Relaxed structures: BaAl4

Biaxial strain was applied to BaAl4 in the (001) plane. Positive strain is tensile. The atoms and the rest of the lattice relaxed, so that the only stress is the imposed one.

BaAl4 (I4/mmm), relaxed in PBEsol+D3 (GPAW):
{"group": "I4/mmm", "cell": {"a": 4.478, "c": 11.25}, "sites": [["Al", "4d", 0, 0.5, 0.25], ["Al", "4e", 0, 0, 0.3823], ["Ba", "2a", 0, 0, 0]]}

BaAl4 (I4/mmm), relaxed in SCAN (VASP):
{"group": "I4/mmm", "cell": {"a": 4.556, "c": 11.282}, "sites": [["Al", "4d", 0, 0.5, 0.25], ["Al", "4e", 0, 0, 0.3808], ["Ba", "2a", 0, 0, 0]]}

BaAl4 (I4/mmm), relaxed in vdW-DF-C09 (SIESTA):
{"group": "I4/mmm", "cell": {"a": 4.537, "c": 11.294}, "sites": [["Al", "4d", 0, 0.5, 0.25], ["Al", "4e", 0, 0, 0.3821], ["Ba", "2a", 0, 0, 0]]}

BaAl4 (I4/mmm), -1.5% biaxial strain in the (001) plane, relaxed in r2SCAN (VASP):
{"group": "I4/mmm", "cell": {"a": 4.491, "c": 11.431}, "sites": [["Al", "4d", 0, 0.5, 0.25], ["Al", "4e", 0, 0, 0.3811], ["Ba", "2a", 0, 0, 0]]}

BaAl4 (I4/mmm), -1.5% biaxial strain in the (001) plane, relaxed in PBEsol (VASP):
{"group": "I4/mmm", "cell": {"a": 4.442, "c": 11.372}, "sites": [["Al", "4d", 0, 0.5, 0.25], ["Al", "4e", 0, 0, 0.3826], ["Ba", "2a", 0, 0, 0]]}

BaAl4 (I4/mmm), -1.5% biaxial strain in the (001) plane, relaxed in PBEsol+D3 (GPAW):
{"group": "I4/mmm", "cell": {"a": 4.411, "c": 11.358}, "sites": [["Al", "4d", 0, 0.5, 0.25], ["Al", "4e", 0, 0, 0.3831], ["Ba", "2a", 0, 0, 0]]}

BaAl4 (I4/mmm), -1.5% biaxial strain in the (001) plane, relaxed in SCAN (VASP):
{"group": "I4/mmm", "cell": {"a": 4.486, "c": 11.381}, "sites": [["Al", "4d", 0, 0.5, 0.25], ["Al", "4e", 0, 0, 0.3814], ["Ba", "2a", 0, 0, 0]]}

BaAl4 (I4/mmm), -0.75% biaxial strain in the (001) plane, relaxed in r2SCAN (VASP):
{"group": "I4/mmm", "cell": {"a": 4.525, "c": 11.38}, "sites": [["Al", "4d", 0, 0.5, 0.25], ["Al", "4e", 0, 0, 0.3808], ["Ba", "2a", 0, 0, 0]]}

BaAl4 (I4/mmm), -0.75% biaxial strain in the (001) plane, relaxed in PBEsol (VASP):
{"group": "I4/mmm", "cell": {"a": 4.476, "c": 11.317}, "sites": [["Al", "4d", 0, 0.5, 0.25], ["Al", "4e", 0, 0, 0.3822], ["Ba", "2a", 0, 0, 0]]}

BaAl4 (I4/mmm), -0.75% biaxial strain in the (001) plane, relaxed in PBEsol+D3 (GPAW):
{"group": "I4/mmm", "cell": {"a": 4.444, "c": 11.304}, "sites": [["Al", "4d", 0, 0.5, 0.25], ["Al", "4e", 0, 0, 0.3827], ["Ba", "2a", 0, 0, 0]]}

BaAl4 (I4/mmm), -0.75% biaxial strain in the (001) plane, relaxed in SCAN (VASP):
{"group": "I4/mmm", "cell": {"a": 4.52, "c": 11.332}, "sites": [["Al", "4d", 0, 0.5, 0.25], ["Al", "4e", 0, 0, 0.3811], ["Ba", "2a", 0, 0, 0]]}

BaAl4 (I4/mmm), +0.75% biaxial strain in the (001) plane, relaxed in r2SCAN (VASP):
{"group": "I4/mmm", "cell": {"a": 4.593, "c": 11.283}, "sites": [["Al", "4d", 0, 0.5, 0.25], ["Al", "4e", 0, 0, 0.3803], ["Ba", "2a", 0, 0, 0]]}

BaAl4 (I4/mmm), +0.75% biaxial strain in the (001) plane, relaxed in PBEsol (VASP):
{"group": "I4/mmm", "cell": {"a": 4.544, "c": 11.21}, "sites": [["Al", "4d", 0, 0.5, 0.25], ["Al", "4e", 0, 0, 0.3815], ["Ba", "2a", 0, 0, 0]]}

BaAl4 (I4/mmm), +0.75% biaxial strain in the (001) plane, relaxed in PBEsol+D3 (GPAW):
{"group": "I4/mmm", "cell": {"a": 4.511, "c": 11.199}, "sites": [["Al", "4d", 0, 0.5, 0.25], ["Al", "4e", 0, 0, 0.3819], ["Ba", "2a", 0, 0, 0]]}

BaAl4 (I4/mmm), +0.75% biaxial strain in the (001) plane, relaxed in SCAN (VASP):
{"group": "I4/mmm", "cell": {"a": 4.589, "c": 11.237}, "sites": [["Al", "4d", 0, 0.5, 0.25], ["Al", "4e", 0, 0, 0.3805], ["Ba", "2a", 0, 0, 0]]}

BaAl4 (I4/mmm), +1.5% biaxial strain in the (001) plane, relaxed in r2SCAN (VASP):
{"group": "I4/mmm", "cell": {"a": 4.628, "c": 11.233}, "sites": [["Al", "4d", 0, 0.5, 0.25], ["Al", "4e", 0, 0, 0.3799], ["Ba", "2a", 0, 0, 0]]}

BaAl4 (I4/mmm), +1.5% biaxial strain in the (001) plane, relaxed in PBEsol (VASP):
{"group": "I4/mmm", "cell": {"a": 4.578, "c": 11.155}, "sites": [["Al", "4d", 0, 0.5, 0.25], ["Al", "4e", 0, 0, 0.3811], ["Ba", "2a", 0, 0, 0]]}

BaAl4 (I4/mmm), +1.5% biaxial strain in the (001) plane, relaxed in PBEsol+D3 (GPAW):
{"group": "I4/mmm", "cell": {"a": 4.545, "c": 11.146}, "sites": [["Al", "4d", 0, 0.5, 0.25], ["Al", "4e", 0, 0, 0.3814], ["Ba", "2a", 0, 0, 0]]}

BaAl4 (I4/mmm), +1.5% biaxial strain in the (001) plane, relaxed in SCAN (VASP):
{"group": "I4/mmm", "cell": {"a": 4.623, "c": 11.189}, "sites": [["Al", "4d", 0, 0.5, 0.25], ["Al", "4e", 0, 0, 0.3802], ["Ba", "2a", 0, 0, 0]]}

BaAl4 (I4/mmm), +1.5% biaxial strain in the (001) plane, relaxed in vdW-DF-C09 (SIESTA):
{"group": "I4/mmm", "cell": {"a": 4.605, "c": 11.188}, "sites": [["Al", "4d", 0, 0.5, 0.25], ["Al", "4e", 0, 0, 0.3812], ["Ba", "2a", 0, 0, 0]]}

BaAl4 (I4/mmm), +1.5% biaxial strain in the (001) plane, other dimensions held, relaxed in r2SCAN (VASP):
{"group": "I4/mmm", "cell": {"a": 4.628, "c": 11.331}, "sites": [["Al", "4d", 0, 0.5, 0.25], ["Al", "4e", 0, 0, 0.38], ["Ba", "2a", 0, 0, 0]]}

BaAl4 (I4/mmm), +1.5% biaxial strain in the (001) plane, other dimensions held, relaxed in PBEsol (VASP):
{"group": "I4/mmm", "cell": {"a": 4.578, "c": 11.262}, "sites": [["Al", "4d", 0, 0.5, 0.25], ["Al", "4e", 0, 0, 0.3812], ["Ba", "2a", 0, 0, 0]]}

BaAl4 (I4/mmm), +1.5% biaxial strain in the (001) plane, other dimensions held, relaxed in PBEsol+D3 (GPAW):
{"group": "I4/mmm", "cell": {"a": 4.545, "c": 11.251}, "sites": [["Al", "4d", 0, 0.5, 0.25], ["Al", "4e", 0, 0, 0.3816], ["Ba", "2a", 0, 0, 0]]}

BaAl4 (I4/mmm), +1.5% biaxial strain in the (001) plane, other dimensions held, relaxed in SCAN (VASP):
{"group": "I4/mmm", "cell": {"a": 4.623, "c": 11.284}, "sites": [["Al", "4d", 0, 0.5, 0.25], ["Al", "4e", 0, 0, 0.3802], ["Ba", "2a", 0, 0, 0]]}
